Relaxed structures: Al

Films of Al with (110) faces were cut to different thicknesses. Each has the bulk's composition, and bare surfaces. The in-plane lattice was held at the bulk's, and all atoms relaxed.

The (110) surface of Al (I4/mmm), 4.0 Å film, relaxed in PBEsol (GPAW) (doubtful: the k-mesh, or the interpolation on it, may be too coarse):
2
Lattice="2.8581 -0.0208 0 -0.0717 2.8573 0 0 0 14.9984" pbc="T T F"
Al 1.393 1.418 6.489
Al 0 0 8.509

The (110) surface of Al (I4/mmm), 10.0 Å film, relaxed in PBEsol (GPAW) (doubtful: the k-mesh, or the interpolation on it, may be too coarse):
5
Lattice="2.8581 -0.0208 0 -0.0717 2.8573 0 0 0 20.9936" pbc="T T F"
Al 1.393 1.418 6.417
Al 0 0 8.457
Al 1.393 1.418 10.497
Al 0 0 12.537
Al 1.393 1.418 14.577

The (110) surface of Al (I4/mmm), 16.0 Å film, relaxed in PBEsol (GPAW) (doubtful: the k-mesh, or the interpolation on it, may be too coarse):
8
Lattice="2.8581 -0.0208 0 -0.0717 2.8573 0 0 0 26.9888" pbc="T T F"
Al 1.393 1.418 6.461
Al 0 0 8.494
Al 1.393 1.418 10.519
Al 0 0 12.513
Al 1.393 1.418 14.476
Al 0 0 16.47
Al 1.393 1.418 18.495
Al 0 0 20.528

The (110) surface of Al (I4/mmm), 22.0 Å film, relaxed in PBEsol (GPAW) (doubtful: the k-mesh, or the interpolation on it, may be too coarse):
11
Lattice="2.8581 -0.0208 0 -0.0717 2.8573 0 0 0 32.984" pbc="T T F"
Al 1.393 1.418 6.469
Al 0 0 8.501
Al 1.393 1.418 10.524
Al 0 0 12.525
Al 1.393 1.418 14.499
Al 0 0 16.492
Al 1.393 1.418 18.485
Al 0 0 20.459
Al 1.393 1.418 22.46
Al 0 0 24.483
Al 1.393 1.418 26.515
